Relaxed structures: InGaAl2N4

In InGaAl2N4, every Al atom was replaced by B, Sc or Y. Each began in the structure of InGaAl2N4, and the atoms and the lattice relaxed within its symmetry.

InGaAl2N4 (R3m), relaxed in r2SCAN+rVV10+SOC (our DFT code):
{"group": "R3m", "cell": {"a": 3.209, "c": 31.809}, "sites": [["Al", "3a", 0, 0, 0.2504], ["Al", "3a", 0, 0, 0.9953], ["Ga", "3a", 0, 0, 0.5042], ["In", "3a", 0, 0, 0.7485], ["N", "3a", 0, 0, 0.1914], ["N", "3a", 0, 0, 0.4442], ["N", "3a", 0, 0, 0.68], ["N", "3a", 0, 0, 0.9359]]}

InGaAl2N4 (R3m), relaxed in MS0 (VASP):
{"group": "R3m", "cell": {"a": 3.216, "c": 31.862}, "sites": [["Al", "3a", 0, 0, 0.2505], ["Al", "3a", 0, 0, 0.9953], ["Ga", "3a", 0, 0, 0.5041], ["In", "3a", 0, 0, 0.7484], ["N", "3a", 0, 0, 0.1914], ["N", "3a", 0, 0, 0.4444], ["N", "3a", 0, 0, 0.6798], ["N", "3a", 0, 0, 0.936]]}

InGaB2N4 (R3m), unstable to distortion according to a learned potential, relaxed in r2SCAN (our DFT code):
{"group": "R3m", "cell": {"a": 2.966, "c": 29.888}, "sites": [["B", "3a", 0, 0, 0.2521], ["B", "3a", 0, 0, 0.9874], ["Ga", "3a", 0, 0, 0.5093], ["In", "3a", 0, 0, 0.743], ["N", "3a", 0, 0, 0.2026], ["N", "3a", 0, 0, 0.4473], ["N", "3a", 0, 0, 0.6712], ["N", "3a", 0, 0, 0.9372]]}

InGaB2N4 (R3m), unstable to distortion according to a learned potential, relaxed in PBEsol (our DFT code):
{"group": "R3m", "cell": {"a": 2.952, "c": 29.915}, "sites": [["B", "3a", 0, 0, 0.2524], ["B", "3a", 0, 0, 0.9876], ["Ga", "3a", 0, 0, 0.5093], ["In", "3a", 0, 0, 0.7426], ["N", "3a", 0, 0, 0.2028], ["N", "3a", 0, 0, 0.4472], ["N", "3a", 0, 0, 0.6709], ["N", "3a", 0, 0, 0.9372]]}

InGaB2N4 (R3m), unstable to distortion according to a learned potential, relaxed in LDA (VASP):
{"group": "R3m", "cell": {"a": 2.929, "c": 29.729}, "sites": [["B", "3a", 0, 0, 0.2524], ["B", "3a", 0, 0, 0.9877], ["Ga", "3a", 0, 0, 0.5092], ["In", "3a", 0, 0, 0.7426], ["N", "3a", 0, 0, 0.2028], ["N", "3a", 0, 0, 0.4473], ["N", "3a", 0, 0, 0.6709], ["N", "3a", 0, 0, 0.9372]]}

InGaB2N4 (R3m), unstable to distortion according to a learned potential, relaxed in r2SCAN+rVV10+SOC (our DFT code):
{"group": "R3m", "cell": {"a": 2.957, "c": 29.862}, "sites": [["B", "3a", 0, 0, 0.2521], ["B", "3a", 0, 0, 0.9875], ["Ga", "3a", 0, 0, 0.5093], ["In", "3a", 0, 0, 0.7429], ["N", "3a", 0, 0, 0.2026], ["N", "3a", 0, 0, 0.4473], ["N", "3a", 0, 0, 0.6712], ["N", "3a", 0, 0, 0.9372]]}

InGaB2N4 (R3m), unstable to distortion according to a learned potential, relaxed in MS0 (VASP):
{"group": "R3m", "cell": {"a": 2.952, "c": 29.995}, "sites": [["B", "3a", 0, 0, 0.0127], ["B", "3a", 0, 0, 0.7478], ["Ga", "3a", 0, 0, 0.4905], ["In", "3a", 0, 0, 0.2573], ["N", "3a", 0, 0, 0.0629], ["N", "3a", 0, 0, 0.3292], ["N", "3a", 0, 0, 0.5523], ["N", "3a", 0, 0, 0.7973]]}

InGaSc2N4 (R3m), relaxed in r2SCAN (our DFT code):
{"group": "R3m", "cell": {"a": 3.407, "c": 33.311}, "sites": [["Ga", "3a", 0, 0, 0.4997], ["In", "3a", 0, 0, 0.248], ["N", "3a", 0, 0, 0.0638], ["N", "3a", 0, 0, 0.3131], ["N", "3a", 0, 0, 0.5576], ["N", "3a", 0, 0, 0.8154], ["Sc", "3a", 0, 0, 0.0004], ["Sc", "3a", 0, 0, 0.7519]]}

InGaSc2N4 (R3m), relaxed in PBEsol (our DFT code):
{"group": "R3m", "cell": {"a": 3.395, "c": 33.159}, "sites": [["Ga", "3a", 0, 0, 0.4994], ["In", "3a", 0, 0, 0.2482], ["N", "3a", 0, 0, 0.0639], ["N", "3a", 0, 0, 0.3135], ["N", "3a", 0, 0, 0.5576], ["N", "3a", 0, 0, 0.8151], ["Sc", "3a", 0, 0, 0.0006], ["Sc", "3a", 0, 0, 0.7517]]}

InGaSc2N4 (R3m), relaxed in LDA (VASP):
{"group": "R3m", "cell": {"a": 3.369, "c": 32.912}, "sites": [["Ga", "3a", 0, 0, 0.4994], ["In", "3a", 0, 0, 0.2481], ["N", "3a", 0, 0, 0.0639], ["N", "3a", 0, 0, 0.3133], ["N", "3a", 0, 0, 0.5575], ["N", "3a", 0, 0, 0.8153], ["Sc", "3a", 0, 0, 0.0006], ["Sc", "3a", 0, 0, 0.7518]]}

InGaSc2N4 (R3m), relaxed in r2SCAN+rVV10+SOC (our DFT code):
{"group": "R3m", "cell": {"a": 3.399, "c": 33.234}, "sites": [["Ga", "3a", 0, 0, 0.5003], ["In", "3a", 0, 0, 0.752], ["N", "3a", 0, 0, 0.1846], ["N", "3a", 0, 0, 0.4425], ["N", "3a", 0, 0, 0.6869], ["N", "3a", 0, 0, 0.9361], ["Sc", "3a", 0, 0, 0.248], ["Sc", "3a", 0, 0, 0.9996]]}

InGaSc2N4 (R3m), relaxed in MS0 (VASP):
{"group": "R3m", "cell": {"a": 3.425, "c": 33.426}, "sites": [["Ga", "3a", 0, 0, 0.4996], ["In", "3a", 0, 0, 0.248], ["N", "3a", 0, 0, 0.0639], ["N", "3a", 0, 0, 0.3132], ["N", "3a", 0, 0, 0.5573], ["N", "3a", 0, 0, 0.8156], ["Sc", "3a", 0, 0, 0.0005], ["Sc", "3a", 0, 0, 0.752]]}

InGaY2N4 (R3m), relaxed in r2SCAN (our DFT code):
{"group": "R3m", "cell": {"a": 3.55, "c": 34.867}, "sites": [["Ga", "3a", 0, 0, 0.5033], ["In", "3a", 0, 0, 0.2454], ["N", "3a", 0, 0, 0.0632], ["N", "3a", 0, 0, 0.3074], ["N", "3a", 0, 0, 0.5585], ["N", "3a", 0, 0, 0.8204], ["Y", "3a", 0, 0, 0.7543], ["Y", "3a", 0, 0, 0.9975]]}

InGaY2N4 (R3m), relaxed in PBEsol (our DFT code):
{"group": "R3m", "cell": {"a": 3.532, "c": 34.707}, "sites": [["Ga", "3a", 0, 0, 0.497], ["In", "3a", 0, 0, 0.7544], ["N", "3a", 0, 0, 0.1799], ["N", "3a", 0, 0, 0.4415], ["N", "3a", 0, 0, 0.6924], ["N", "3a", 0, 0, 0.9367], ["Y", "3a", 0, 0, 0.0022], ["Y", "3a", 0, 0, 0.2458]]}

InGaY2N4 (R3m), relaxed in LDA (VASP):
{"group": "R3m", "cell": {"a": 3.5, "c": 34.473}, "sites": [["Ga", "3a", 0, 0, 0.4971], ["In", "3a", 0, 0, 0.7545], ["N", "3a", 0, 0, 0.1797], ["N", "3a", 0, 0, 0.4416], ["N", "3a", 0, 0, 0.6926], ["N", "3a", 0, 0, 0.9367], ["Y", "3a", 0, 0, 0.0022], ["Y", "3a", 0, 0, 0.2456]]}

InGaY2N4 (R3m), relaxed in r2SCAN+rVV10+SOC (our DFT code):
{"group": "R3m", "cell": {"a": 3.539, "c": 34.788}, "sites": [["Ga", "3a", 0, 0, 0.4967], ["In", "3a", 0, 0, 0.7546], ["N", "3a", 0, 0, 0.1795], ["N", "3a", 0, 0, 0.4415], ["N", "3a", 0, 0, 0.6927], ["N", "3a", 0, 0, 0.9368], ["Y", "3a", 0, 0, 0.0025], ["Y", "3a", 0, 0, 0.2456]]}

InGaY2N4 (R3m), relaxed in MS0 (VASP):
{"group": "R3m", "cell": {"a": 3.56, "c": 34.753}, "sites": [["Ga", "3a", 0, 0, 0.4969], ["In", "3a", 0, 0, 0.7545], ["N", "3a", 0, 0, 0.1798], ["N", "3a", 0, 0, 0.4417], ["N", "3a", 0, 0, 0.6921], ["N", "3a", 0, 0, 0.9367], ["Y", "3a", 0, 0, 0.0024], ["Y", "3a", 0, 0, 0.2458]]}

InGaSc2N4 (R3m), held on the lattice of InGaAl2N4, relaxed in r2SCAN (our DFT code):
{"group": "R3m", "cell": {"a": 3.216, "c": 31.862}, "sites": [["Ga", "3a", 0, 0, 0.5012], ["In", "3a", 0, 0, 0.7515], ["N", "3a", 0, 0, 0.1844], ["N", "3a", 0, 0, 0.4434], ["N", "3a", 0, 0, 0.6871], ["N", "3a", 0, 0, 0.9361], ["Sc", "3a", 0, 0, 0.2475], ["Sc", "3a", 0, 0, 0.9989]]}

InGaSc2N4 (R3m), held on the lattice of InGaAl2N4, relaxed in PBEsol (our DFT code):
{"group": "R3m", "cell": {"a": 3.217, "c": 31.836}, "sites": [["Ga", "3a", 0, 0, 0.5014], ["In", "3a", 0, 0, 0.7513], ["N", "3a", 0, 0, 0.1846], ["N", "3a", 0, 0, 0.4434], ["N", "3a", 0, 0, 0.6868], ["N", "3a", 0, 0, 0.936], ["Sc", "3a", 0, 0, 0.2477], ["Sc", "3a", 0, 0, 0.9988]]}

InGaSc2N4 (R3m), held on the lattice of InGaAl2N4, relaxed in LDA (VASP):
{"group": "R3m", "cell": {"a": 3.194, "c": 31.613}, "sites": [["Ga", "3a", 0, 0, 0.4985], ["In", "3a", 0, 0, 0.2486], ["N", "3a", 0, 0, 0.0641], ["N", "3a", 0, 0, 0.313], ["N", "3a", 0, 0, 0.5565], ["N", "3a", 0, 0, 0.8156], ["Sc", "3a", 0, 0, 0.0012], ["Sc", "3a", 0, 0, 0.7525]]}

InGaSc2N4 (R3m), held on the lattice of InGaAl2N4, relaxed in r2SCAN+rVV10+SOC (our DFT code):
{"group": "R3m", "cell": {"a": 3.209, "c": 31.809}, "sites": [["Ga", "3a", 0, 0, 0.4988], ["In", "3a", 0, 0, 0.2485], ["N", "3a", 0, 0, 0.0639], ["N", "3a", 0, 0, 0.3129], ["N", "3a", 0, 0, 0.5566], ["N", "3a", 0, 0, 0.8157], ["Sc", "3a", 0, 0, 0.0011], ["Sc", "3a", 0, 0, 0.7526]]}

InGaSc2N4 (R3m), held on the lattice of InGaAl2N4, relaxed in MS0 (VASP):
{"group": "R3m", "cell": {"a": 3.216, "c": 31.862}, "sites": [["Ga", "3a", 0, 0, 0.5012], ["In", "3a", 0, 0, 0.7517], ["N", "3a", 0, 0, 0.1837], ["N", "3a", 0, 0, 0.4436], ["N", "3a", 0, 0, 0.6874], ["N", "3a", 0, 0, 0.9361], ["Sc", "3a", 0, 0, 0.2471], ["Sc", "3a", 0, 0, 0.9991]]}
